Relaxed structures: YSc2AlN4

The amount of Ge in YSc2AlN4 was varied, by putting it in place of one Al atom (site 2 of 2) in cells of 48 and 32 atoms. In each cell the atoms and the lattice relaxed.

Ge substituting for Al (site 2 of 2) in YSc2AlN4 (C2), 16.7% Ge, relaxed in PBEsol (VASP) (doubtful: the cells may differ in a second way, such as a distortion that only some of them made, so their differences needn't come from the stated change):
48
Lattice="-0.0028 4.5795 -6.3102 0.0028 -4.5795 -6.3102 -9.4629 -4.5736 0" pbc="T T T"
N -7.928 -4.695 -11.139
Al -4.712 -2.419 -11.149
N -1.532 0.016 -11.148
N -3.102 -2.34 -9.657
Sc -9.455 -4.572 -9.572
Y -6.308 -4.576 -9.561
N -6.345 -2.231 -9.627
Y -3.16 -0.006 -9.572
Sc -1.576 -2.289 -7.967
Y -7.886 -6.866 -7.907
N -4.685 -4.649 -7.895
N -7.931 -4.502 -7.895
Sc -7.871 -2.288 -7.884
Y -4.73 -2.285 -7.907
N -1.536 -0.056 -7.908
N -4.767 0.055 -7.892
Y -1.579 2.291 -7.921
Sc -9.459 -4.556 -6.345
Sc -6.308 -4.576 -6.3
Sc -3.157 -4.595 -6.345
Sc -9.461 0.001 -6.319
Sc -6.31 0.004 -6.328
Sc -3.16 0.007 -6.319
N -6.263 -6.871 -6.211
N -9.436 -2.298 -6.214
N -6.352 -2.28 -6.211
N -3.09 -2.285 -6.214
N -0.062 -2.293 -6.214
N -3.185 2.306 -6.214
Ge -1.576 -2.289 -4.867
N -7.837 -4.705 -4.831
N -4.778 -4.446 -4.831
Al -7.907 -2.152 -4.839
N -1.623 -0.014 -4.838
N -4.69 0.123 -4.829
Al -1.579 2.291 -4.769
Al -7.827 -6.735 -4.74
Al -4.788 -2.416 -4.74
N -9.409 -6.925 -3.367
N -3.207 -2.226 -3.367
Y -9.458 -4.566 -3.261
N -6.273 -2.34 -3.317
Sc -3.163 0 -3.262
N -0.053 2.342 -3.347
Sc -6.308 -4.576 -3.25
N -7.851 -4.627 -1.581
Sc -4.748 -2.283 -1.574
N -1.619 0.058 -1.598

Ge substituting for Al (site 2 of 2) in YSc2AlN4 (C2), 25% Ge, relaxed in PBEsol (VASP):
32
Lattice="-6.3106 0.0063 0 -0.0045 4.5569 -6.3255 0.0045 -4.5569 -6.3255" pbc="T T T"
N -4.775 0.002 -11.17
N -1.531 0.011 -11.172
Sc -6.302 -0.003 -9.591
Y -3.158 0.003 -9.589
Sc -1.575 -2.277 -7.979
Y -4.731 -2.274 -7.926
N -1.535 -0.06 -7.922
N -4.773 0.069 -7.914
Sc -4.735 2.283 -7.89
Y -1.58 2.28 -7.933
Sc -6.308 0.023 -6.355
Sc -3.161 0.02 -6.329
Sc -6.309 4.546 -6.329
N -3.103 -2.28 -6.209
N -0.047 -2.274 -6.209
N -6.278 2.28 -6.226
N -3.192 2.287 -6.226
Ge -1.575 -2.277 -4.869
Al -4.731 -2.274 -4.758
N -4.691 0.008 -4.844
N -1.624 -0.008 -4.846
Al -4.735 2.283 -4.843
Al -1.58 2.28 -4.773
N -6.257 -2.333 -3.37
N -3.205 -2.214 -3.37
Y -6.308 0.006 -3.263
Sc -3.163 0.013 -3.266
N -3.115 2.227 -3.349
N -0.045 2.333 -3.349
N -4.693 -0.059 -1.588
N -1.62 0.063 -1.596
Sc -3.158 -0.013 -0.029
